Relaxed structures: Ag2ClBr

The Cl and Br atoms of Ag2ClBr were arranged in different patterns on the sites that they share. All patterns used one cell of 16 atoms with 8 of these sites, and the atoms and the lattice relaxed.

Ag2ClBr (Imma), relaxed in PBE (GPAW):
{"group": "Imma", "cell": {"a": 8.103, "b": 11.474, "c": 8.09}, "sites": [["Ag", "4e", 0, 0.25, 0.5066], ["Ag", "4e", 0, 0.25, 0.9942], ["Ag", "8g", 0.25, 0.003, 0.75], ["Br", "4b", 0, 0, 0.5], ["Br", "4c", 0.25, 0.25, 0.25], ["Cl", "4a", 0, 0, 0], ["Cl", "4d", 0.25, 0.25, 0.75]]}

Ag2ClBr (Fd-3m), relaxed in PBE (GPAW):
{"group": "Fd-3m", "origin": 2, "cell": {"a": 11.453}, "sites": [["Ag", "32e", 0.0031, 0.0031, 0.2469], ["Br", "16d", 0, 0, 0.5], ["Cl", "16c", 0, 0, 0]]}
